AgZnIn (F-43m)

AgZnIn was derived from PtZnIn (F-43m) by replacing Pt by Ag.

We optimised the atoms and lattice with plane-wave r2SCAN in our DFT code, keeping the symmetry. For comparison we relaxed it with the hybrid HSE06 (our DFT code) and PBEsol (our DFT code).

Computing times, on virtual CPUs of a shared AMD EPYC server
Method | k-points | One run
r2SCAN (our DFT code) | 10×10×10 | 22 s on 1 CPU
PBEsol (our DFT code) | 10×10×10 | 16 s on 1 CPU
SCAN (GPAW) | 10×10×10 | not given
HSE06 (our DFT code) | 8×8×8 | 52 s on 2 CPUs
One run is the wall time to compute the 3-atom cell from scratch, at fixed geometry with those k-points, plus any analysis of its bands, orbitals and charges, which differs between methods.

The plasma energy is the unscreened one, from the bands' slopes on the Fermi surface, which was sampled on a fine grid of its own, and not on the k-mesh. It is not the plasmon's energy, which is shifted by transitions between bands. Among metals that have been measured, Drude fits to optical data mostly come within 10% of such values for simple and noble metals. They are up to about 40% lower for transition metals and their compounds, and lower still for strongly correlated ones. The resistivity is only the part that phonons cause in a perfect, ordered crystal, by the Boltzmann equation with harmonic phonons and no thermal expansion. In tests, half of 74 compounds measured 1.1 to 2 times r2SCAN's value, or 1.2 to 2.1 times PBEsol's, in part from their defects. A quarter measured more, carbides often several times as much, and a few about a third less than was computed. HSE06 tends to make a metal's bands too wide and its moments too large, so a GGA is often nearer to measurement.

Cubic, F-43m (No. 216), with a = 6.318 Å
Zn 4c (1/4, 1/4, 1/4)
In 4d (1/4, 1/4, 3/4)
Ag 4a (0, 0, 0)

At 0 K, r2SCAN finds no imaginary vibration in a supercell of 192 atoms. In r2SCAN it is unstable against its elements.

Property | r2SCAN | HSE06 | PBEsol
Formation energy (eV/atom) | 0.062 | 0.069 | 0.073
Volume per atom (Å³) | 21.01 | 21.55 | 20.58
Resistivity from phonons at 300 K (mean over directions), in μΩ cm | 11.54 | n/a | 10.37
Drude plasma energy (mean over directions), in eV | 8.55 | n/a | 8.46

It has no band gap in r2SCAN, and the states at the Fermi level are mainly In p. It has none in HSE06 either.